PtCu4 (I4/m)

PtCu4 was built from PdCu4 (I4/m) by replacing Pd by Pt.

r2SCAN: meta-GGA DFT (our DFT code), gave the structure
HSE06: hybrid DFT (our DFT code), relaxed for itself
PBEsol: plane-wave DFT (our DFT code), relaxed for itself
PET-OMat-S: machine-learned potential, relaxed for itself

Computing times, on virtual CPUs of a shared AMD EPYC server
Method | k-points | One run
r2SCAN (our DFT code) | 13×13×13 | 85 s on 1 CPU
PBEsol (our DFT code) | 13×13×13 | 60 s on 1 CPU
r2SCAN+rVV10 (our DFT code) | 13×13×13 | 69 s on 2 CPUs
MS-B86bl (VASP) | 13×13×13 | not given
HSE06 (our DFT code) | 11×11×11 | 36 s on 12 CPUs
PET-OMat-S | n/a | under 1 s on 1 CPU
One run is the wall time to compute the 5-atom cell from scratch, at fixed geometry with those k-points, plus any analysis of its bands, orbitals and charges, which differs between methods.

HSE06 tends to make a metal's bands too wide and its moments too large, so a GGA is often nearer to measurement. The density of states is a broadened average over interpolated bands, and can be 20% or more from the value at the Fermi level itself.

data_PtCu4
_symmetry_space_group_name_H-M 'I4/m'
_symmetry_Int_Tables_number 87
_cell_length_a 5.764
_cell_length_b 5.764
_cell_length_c 3.711
_cell_angle_alpha 90
_cell_angle_beta 90
_cell_angle_gamma 90
loop_
_atom_site_label
_atom_site_fract_x
_atom_site_fract_y
_atom_site_fract_z
Cu1 0.1966 0.4041 0
Pt1 0 0 0

At 0 K, r2SCAN finds no imaginary vibration at the zone centre.

Property | Method and value
Formation energy (eV/atom) | r2SCAN gives −0.112, HSE06 gives −0.134, PBEsol gives −0.088, PET-OMat-S gives −0.100
Volume per atom (Å³) | r2SCAN gives 12.33, HSE06 gives 12.70, PBEsol gives 12.16, PET-OMat-S gives 12.68
Bulk modulus (GPa) | PBEsol gives 191, PET-OMat-S gives 162
Density of states at E_F (states/eV per atom) | r2SCAN gives 0.31, HSE06 gives 0.24, PBEsol gives 0.33
Shear modulus (GPa) | PBEsol gives 56, PET-OMat-S gives 49
Debye temperature from elasticity (K) | PBEsol gives 311, PET-OMat-S gives 293
Highest phonon at Γ (cm⁻¹) | r2SCAN gives 223, HSE06 gives 210, PBEsol gives 229, PET-OMat-S gives 216

It has no band gap in r2SCAN, and the states at the Fermi level are mainly Cu d, Cu s and Pt d. It has none in HSE06 either.